Relaxed structures: Co5Al

In Co5Al, a fraction x of the Al atoms was replaced by Ti. Every composition used one cell of 12 atoms with 2 of these sites, and the atoms and the lattice relaxed.

Co5Al (Amm2), spin-polarized, relaxed in r2SCAN (our DFT code):
{"group": "Amm2", "cell": {"a": 4.107, "b": 7.488, "c": 4.328}, "sites": [["Al", "2a", 0, 0, 0.0003], ["Co", "2b", 0.5, 0, 0.3334], ["Co", "4d", 0, 0.1666, 0.5003], ["Co", "4e", 0.5, 0.1669, 0.8329]]}

Co5Al (Amm2), spin-polarized, relaxed in PBEsol (our DFT code):
{"group": "Amm2", "cell": {"a": 4.028, "b": 7.447, "c": 4.297}, "sites": [["Al", "2a", 0, 0, 0.9999], ["Co", "2b", 0.5, 0, 0.3394], ["Co", "4d", 0, 0.1667, 0.4999], ["Co", "4e", 0.5, 0.1696, 0.8305]]}

Co5Al (Amm2), spin-polarized, relaxed in GAM (VASP):
{"group": "Amm2", "cell": {"a": 4.14, "b": 7.583, "c": 4.381}, "sites": [["Al", "2a", 0, 0, 0.0002], ["Co", "2b", 0.5, 0, 0.3336], ["Co", "4d", 0, 0.1666, 0.5003], ["Co", "4e", 0.5, 0.1669, 0.8328]]}

Co10TiAl (Imm2), spin-polarized, relaxed in PBEsol (our DFT code):
{"group": "Imm2", "cell": {"a": 7.484, "b": 7.996, "c": 4.334}, "sites": [["Al", "2b", 0, 0.5, 0.0015], ["Co", "4c", 0.1654, 0.5, 0.5028], ["Co", "4c", 0.1685, 0, 0.4967], ["Co", "4d", 0, 0.2476, 0.651], ["Co", "8e", 0.1744, 0.2505, 0.175], ["Ti", "2a", 0, 0, 0.9976]]}

Co10TiAl (Imm2), spin-polarized, relaxed in GAM (VASP) (doubtful):
{"group": "Imm2", "cell": {"a": 7.598, "b": 8.265, "c": 4.437}, "sites": [["Al", "2b", 0, 0.5, 0.9994], ["Co", "4c", 0.1652, 0.5, 0.5008], ["Co", "4c", 0.1683, 0, 0.4946], ["Co", "4d", 0, 0.2499, 0.6592], ["Co", "8e", 0.171, 0.2529, 0.1744], ["Ti", "2a", 0, 0, 0.9937]]}

Co5Ti (Amm2), spin-polarized, relaxed in r2SCAN (our DFT code) (doubtful):
{"group": "Amm2", "cell": {"a": 4.042, "b": 7.627, "c": 4.411}, "sites": [["Co", "2b", 0.5, 0, 0.3566], ["Co", "4d", 0, 0.1666, 0.5004], ["Co", "4e", 0.5, 0.1784, 0.821], ["Ti", "2a", 0, 0, 0.0006]]}

Co5Ti (started in Amm2), spin-polarized, relaxed in PBEsol (our DFT code):
{"group": "P-62m", "cell": {"a": 4.351, "c": 3.991}, "sites": [["Co", "2c", "1/3", "2/3", 0], ["Co", "3g", 0, 0.3578, 0.5], ["Ti", "1a", 0, 0, 0]]}

Co5Ti (Amm2), spin-polarized, relaxed in GAM (VASP) (doubtful):
{"group": "Amm2", "cell": {"a": 4.117, "b": 7.697, "c": 4.451}, "sites": [["Co", "2b", 0.5, 0, 0.3508], ["Co", "4d", 0, 0.1667, 0.5004], ["Co", "4e", 0.5, 0.1756, 0.8239], ["Ti", "2a", 0, 0, 0.0005]]}
